Ti2TaNbB8 (Pmmm)

The starting structure is that of NbVB4 (P6/mmm), with half of the Nb replaced by Ta and V replaced by Ti in one ordered arrangement.

Structure relaxed by PBEsol in the program VASP. Relaxed separately: the machine-learned potential PET-OMat-S.

Computing times, on virtual CPUs of a shared server
Method | k-points | One run
PBEsol (VASP) | 10×6×5 | 4.4 min on 1 CPU
PET-OMat-S | n/a | under 1 s on 1 CPU
One run is the wall time to compute the 12-atom cell from scratch, at fixed geometry with those k-points, plus any analysis of its bands, orbitals and charges, which differs between methods.

The density of states is a broadened average over interpolated bands, and can be 20% or more from the value at the Fermi level itself.

The crystal is orthorhombic (Pmmm). Its primitive cell in POSCAR format:
Ti2TaNbB8
1.0
0 0 3.057
-5.2968 0 0
0 -6.4598 0
B Ti Nb Ta
8 2 1 1
Direct
0.5 0.1669 0.7422
0.5 0.1669 0.2578
0 0.3336 0.7421
0 0.3336 0.2579
0 0.6664 0.7421
0 0.6664 0.2579
0.5 0.8331 0.7422
0.5 0.8331 0.2578
0 0 0.5
0.5 0.5 0.5
0 0 0
0.5 0.5 0

Property | PBEsol | PET-OMat-S
Formation energy (eV/atom) | −0.960 | −0.883
Volume per atom (Å³) | 8.72 | 8.92
Bulk modulus (GPa) | n/a | 267
Density of states within 0.4 eV of E_F (states/eV per atom) | 0.25 | n/a

It has no band gap in PBEsol, and the states at the Fermi level are mainly Ti d and Nb d.

At 0 K, PET-OMat-S finds no imaginary vibration in a supercell of 48 atoms.